Sc4GaN5 (I-4m2)

Sc4GaN5 was modelled from In4BN5 (I-4m2; itself made from InN by substitution) by replacing B by Ga, then replacing In by Sc.

How was it computed?
Structure relaxed by r2SCAN in the program VASP. Also run on that structure: the hybrid HSE06 (VASP). Relaxed separately: PBEsol (VASP) and the machine-learned potential PET-OMAD-S+D3(BJ).

Computing times, on virtual CPUs of a shared AMD EPYC server
Method | k-points | One run
r2SCAN (VASP) | 7×7×7 | 5 min on 2 CPUs
PBEsol (VASP) | 7×7×7 | 4.1 min on 1 CPU
OFR2 (VASP) | 7×7×7 | 2.8 min on 2 CPUs
HSE06 (VASP) | 4×4×4 | 14 min on 16 CPUs
HSE12 (VASP) | 4×4×4 | 15 min on 16 CPUs
PET-OMAD-S+D3(BJ) | n/a | under 1 s on 1 CPU
One run is the wall time to compute the 10-atom cell from scratch, at fixed geometry with those k-points, plus any analysis of its bands, orbitals and charges, which differs between methods.

Where are the atoms?
The crystal is tetragonal (I-4m2). Its primitive cell in POSCAR format:
Sc4GaN5
1.0
0 -3.3991 0
-3.3991 0 0
1.6995 -1.6995 -12.0393
Ga N Sc
1 5 4
Direct
0 0 0
0.9559 0.5441 0.0882
0.3536 0.1464 0.2929
0.75 0.75 0.5
0.1464 0.3536 0.7071
0.5441 0.9559 0.9118
0.5949 0.4051 0.8102
0.4051 0.5949 0.1898
0.8018 0.1982 0.3964
0.1982 0.8018 0.6036

Sc has 4 N at 2.09 to 2.11 Å; Ga has 4 N at 2.00 Å.

What does the calculation predict?
Property | r2SCAN | HSE06 | PBEsol | PET-OMAD-S+D3(BJ)
Band gap (eV) | 2.62 | 3.39 | 2.17 | n/a
Formation energy (eV/atom) | −1.590 | n/a | −1.464 | −1.539
Volume per atom (Å³) | 13.91 | n/a | 13.65 | 13.30
Bulk modulus (GPa) | 154 | n/a | 153 | 153
Harmonic-mean electron mass (m_e) | 0.981 | n/a | n/a | n/a
Harmonic-mean hole mass (m_e) | 1.44 | n/a | 1.40 | n/a

In r2SCAN the gap is indirect; the valence edge is mainly N p; the conduction edge is mainly Sc d.

What is known of its stability?
At 0 K, PBEsol finds no imaginary vibration at the zone centre.